Relaxed structures: Ni2AuZn

Films of Ni2AuZn with (100) faces were cut to different thicknesses. Each has the bulk's composition, and bare surfaces. Indices refer to the conventional cell of the ordered crystal (Pmmn). The in-plane lattice was held at the bulk's, and all atoms relaxed.

Ni2AuZn (Pmmn), relaxed in PBEsol:
{"group": "Pmmn", "origin": 2, "cell": {"a": 4.248, "b": 5.377, "c": 4.429}, "sites": [["Au", "2a", 0.25, 0.25, 0.6756], ["Ni", "4e", 0.25, 0.5043, 0.1689], ["Zn", "2b", 0.25, 0.75, 0.6909]]}

The (100) surface of Ni2AuZn (Pmmn), 4.2 Å film, relaxed in r2SCAN:
8
Lattice="5.3994 0 0 0 4.4531 0 0 0 15.1242" pbc="T T F"
Au 2.7 2.958 6.334
Zn 0 2.972 6.464
Ni 1.324 0.733 6.632
Ni 4.075 0.733 6.632
Ni 1.376 3.72 8.493
Ni 4.024 3.72 8.493
Zn 2.7 1.481 8.66
Au 0 1.495 8.79

The (100) surface of Ni2AuZn (Pmmn), 4.2 Å film, relaxed in PBEsol:
8
Lattice="5.3766 0 0 0 4.4295 0 0 0 15.1242" pbc="T T F"
Au 2.688 2.964 6.348
Zn 0 2.97 6.456
Ni 1.328 0.752 6.638
Ni 4.048 0.752 6.638
Ni 1.36 3.677 8.486
Ni 4.017 3.677 8.486
Zn 2.688 1.46 8.668
Au 0 1.466 8.776

The (100) surface of Ni2AuZn (Pmmn), 6.4 Å film, relaxed in r2SCAN:
12
Lattice="5.3994 0 0 0 4.4531 0 0 0 17.2484" pbc="T T F"
Au 2.7 2.986 6.403
Zn 0 3.048 6.48
Ni 1.343 0.746 6.574
Ni 4.056 0.746 6.574
Zn 2.7 1.425 8.624
Au 0 1.479 8.624
Ni 1.406 3.729 8.624
Ni 3.994 3.729 8.624
Ni 1.343 0.746 10.674
Ni 4.056 0.746 10.674
Zn 0 3.048 10.769
Au 2.7 2.986 10.845

The (100) surface of Ni2AuZn (Pmmn), 6.4 Å film, relaxed in PBEsol:
12
Lattice="5.3766 0 0 0 4.4295 0 0 0 17.2484" pbc="T T F"
Au 2.688 2.979 6.421
Zn 0 3.032 6.488
Ni 1.345 0.752 6.578
Ni 4.032 0.752 6.578
Zn 2.688 1.412 8.624
Au 0 1.453 8.624
Ni 1.391 3.693 8.624
Ni 3.986 3.693 8.624
Ni 1.345 0.752 10.67
Ni 4.032 0.752 10.67
Zn 0 3.032 10.76
Au 2.688 2.979 10.828

The (100) surface of Ni2AuZn (Pmmn), 8.5 Å film, relaxed in r2SCAN (doubtful: the cells may differ in a second way, such as a distortion that only some of them made, so their differences needn't come from the stated change):
16
Lattice="5.3994 0 0 0 4.4531 0 0 0 19.3726" pbc="T T F"
Au 2.7 2.331 6.38
Zn 0 2.385 6.461
Ni 1.365 0.088 6.595
Ni 4.035 0.088 6.595
Au 0 0.808 8.641
Ni 1.369 3.015 8.596
Ni 4.031 3.015 8.596
Zn 2.7 0.832 8.65
Zn 0 3.621 10.722
Au 2.7 3.645 10.732
Ni 1.331 1.438 10.777
Ni 4.068 1.438 10.777
Ni 1.335 4.365 12.778
Ni 4.064 4.365 12.778
Zn 2.7 2.068 12.912
Au 0 2.123 12.993

The (100) surface of Ni2AuZn (Pmmn), 8.5 Å film, relaxed in PBEsol (doubtful: the cells may differ in a second way, such as a distortion that only some of them made, so their differences needn't come from the stated change):
16
Lattice="5.3766 0 0 0 4.4295 0 0 0 19.3726" pbc="T T F"
Au 2.688 2.338 6.403
Zn 0 2.384 6.469
Ni 1.362 0.11 6.606
Ni 4.014 0.11 6.606
Au 0 0.808 8.646
Ni 1.36 3.004 8.599
Ni 4.017 3.004 8.599
Zn 2.688 0.832 8.657
Zn 0 3.598 10.715
Au 2.688 3.622 10.727
Ni 1.328 1.426 10.773
Ni 4.048 1.426 10.773
Ni 1.326 4.319 12.767
Ni 4.051 4.319 12.767
Zn 2.688 2.046 12.903
Au 0 2.091 12.97

The (100) surface of Ni2AuZn (Pmmn), 10.6 Å film, relaxed in r2SCAN:
20
Lattice="5.3994 0 0 0 4.4531 0 0 0 21.4968" pbc="T T F"
Au 2.7 2.977 6.387
Zn 0 3.027 6.468
Ni 1.34 0.741 6.574
Ni 4.059 0.741 6.574
Zn 2.7 1.402 8.624
Au 0 1.466 8.648
Ni 1.394 3.717 8.592
Ni 4.005 3.717 8.592
Ni 1.336 0.757 10.748
Ni 4.064 0.757 10.748
Au 2.7 3.021 10.748
Zn 0 3.111 10.748
Au 0 1.466 12.849
Zn 2.7 1.402 12.873
Ni 1.394 3.717 12.905
Ni 4.005 3.717 12.905
Ni 1.34 0.741 14.923
Ni 4.059 0.741 14.923
Zn 0 3.027 15.029
Au 2.7 2.977 15.11

The (100) surface of Ni2AuZn (Pmmn), 10.6 Å film, relaxed in PBEsol:
20
Lattice="5.3766 0 0 0 4.4295 0 0 0 21.4968" pbc="T T F"
Au 2.688 2.97 6.411
Zn 0 3.013 6.481
Ni 1.344 0.748 6.587
Ni 4.033 0.748 6.587
Zn 2.688 1.393 8.635
Ni 1.381 3.684 8.601
Ni 3.996 3.684 8.601
Au 0 1.444 8.653
Ni 1.334 0.762 10.748
Ni 4.043 0.762 10.748
Au 2.688 3.014 10.748
Zn 0 3.09 10.748
Au 0 1.444 12.844
Zn 2.688 1.393 12.862
Ni 1.381 3.684 12.896
Ni 3.996 3.684 12.896
Ni 1.344 0.748 14.909
Ni 4.033 0.748 14.909
Zn 0 3.013 15.016
Au 2.688 2.97 15.086
